Relaxed structures: Cs2Au2Br5I

In Cs2Au2Br5I, every Au atom was replaced by Cu or Ag. Each began in the structure of Cs2Au2Br5I, and the atoms and the lattice relaxed within its symmetry.

Cs2Cu2Br5I (Fmm2), held on the lattice of Cs2Au2Br5I, relaxed in PBE (GPAW):
{"group": "Fmm2", "cell": {"a": 11.436, "b": 11.871, "c": 11.371}, "sites": [["Br", "4a", 0, 0, 0.7837], ["Br", "8c", 0, 0.1925, 0.4956], ["Br", "8d", 0.2073, 0, 0.0049], ["Cs", "8b", 0.25, 0.25, 0.2553], ["Cu", "4a", 0, 0, 0.4772], ["Cu", "4a", 0, 0, 0.9967], ["I", "4a", 0, 0, 0.2309]]}
